Relaxed structures: W2SeTe3

In W2SeTe3, one Se atom in 4 (site 2 of 2) was replaced by P or As. All runs used one cell of 24 atoms, in which the atoms and the lattice relaxed.

P substituting for Se (site 2 of 2) in W2SeTe3 (Cm), 1 in 4, relaxed in r2SCAN+rVV10:
24
Lattice="-1.2036 3.4845 5.9062 1.2056 3.4847 -5.9058 -14.1744 -1.7462 0.078" pbc="T T T"
W -2.681 3.523 -4.742
Te -11.744 1.739 -3.501
Te -4.84 3.479 -3.074
Te -8.23 1.739 -2.769
Te -1.343 3.49 -2.347
W -3.313 5.226 -1.673
W -3.322 1.741 -1.635
W -10.395 1.74 -1.128
Se -12.154 -0.005 -0.514
Se -12.154 3.484 -0.514
P -5.085 1.741 -0.026
Se -5.25 5.226 -0.047
Te -8.747 0.003 0.165
Te -8.745 3.475 0.165
Te -1.815 1.741 0.631
Te -1.868 5.225 0.617
W -3.886 3.444 1.164
W -10.968 -0.005 1.73
W -10.965 3.484 1.729
Te -12.944 1.741 2.408
Te -6.045 3.489 2.832
Te -9.436 1.739 3.13
Te -2.548 3.476 3.558
W -11.592 1.739 4.782

P substituting for Se (site 2 of 2) in W2SeTe3 (Cm), 1 in 4, relaxed in rVV10:
24
Lattice="-1.22 3.5413 6.0021 1.2199 3.5415 -6.0022 -14.2476 -1.7704 0.1012" pbc="T T T"
W -2.679 3.585 -4.817
Te -11.83 1.769 -3.542
Te -4.872 3.536 -3.115
Te -8.259 1.772 -2.8
Te -1.319 3.548 -2.38
W -3.321 5.312 -1.69
W -3.331 1.771 -1.648
W -10.46 1.772 -1.128
Se -12.251 -0.002 -0.509
Se -12.253 3.544 -0.509
P -5.116 1.77 -0.018
Se -5.293 5.312 -0.04
Te -8.777 0.008 0.181
Te -8.775 3.535 0.18
Te -1.788 1.771 0.647
Te -1.848 5.312 0.633
W -3.9 3.497 1.186
W -11.037 -0.002 1.768
W -11.034 3.545 1.767
Te -13.045 1.773 2.463
Te -6.092 3.547 2.887
Te -9.481 1.771 3.195
Te -2.539 3.535 3.623
W -11.671 1.77 4.878

As substituting for Se (site 2 of 2) in W2SeTe3 (Cm), 1 in 4, relaxed in r2SCAN+rVV10:
24
Lattice="-1.2121 3.4909 5.9168 1.2124 3.4912 -5.9169 -14.1429 -1.7451 0.1047" pbc="T T T"
W -2.663 3.499 -4.732
Te -11.706 1.746 -3.487
Te -4.818 3.488 -3.069
Te -8.197 1.746 -2.754
Te -1.325 3.499 -2.342
W -3.298 1.745 -1.657
W -3.299 5.237 -1.663
W -10.36 1.746 -1.108
Se -12.12 -0.001 -0.494
Se -12.12 3.493 -0.494
As -5.227 1.745 -0.05
Se -5.238 5.236 -0.045
Te -8.718 0.006 0.188
Te -8.718 3.486 0.187
Te -1.849 1.745 0.634
Te -1.847 5.236 0.626
W -3.875 3.483 1.186
W -10.937 -0.002 1.753
W -10.936 3.494 1.753
Te -12.914 1.746 2.432
Te -6.031 3.494 2.848
Te -9.413 1.746 3.157
Te -2.537 3.483 3.575
W -11.567 1.746 4.812

As substituting for Se (site 2 of 2) in W2SeTe3 (Cm), 1 in 4, relaxed in rVV10:
24
Lattice="-1.2319 3.5483 6.0131 1.2297 3.5486 -6.0138 -14.2257 -1.769 0.1339" pbc="T T T"
W -2.659 3.557 -4.802
Te -11.799 1.778 -3.524
Te -4.849 3.546 -3.11
Te -8.234 1.779 -2.779
Te -1.297 3.557 -2.371
W -3.304 1.775 -1.675
W -3.305 5.324 -1.681
W -10.433 1.779 -1.104
Se -12.226 0.002 -0.485
Se -12.226 3.554 -0.485
As -5.269 1.774 -0.043
Se -5.28 5.323 -0.038
Te -8.758 0.01 0.209
Te -8.759 3.548 0.209
Te -1.827 5.324 0.644
Te -1.828 1.776 0.652
W -3.89 3.541 1.212
W -11.016 0.001 1.797
W -11.016 3.556 1.797
Te -13.025 1.778 2.492
Te -6.08 3.552 2.903
Te -9.469 1.779 3.227
Te -2.527 3.542 3.642
W -11.658 1.778 4.913
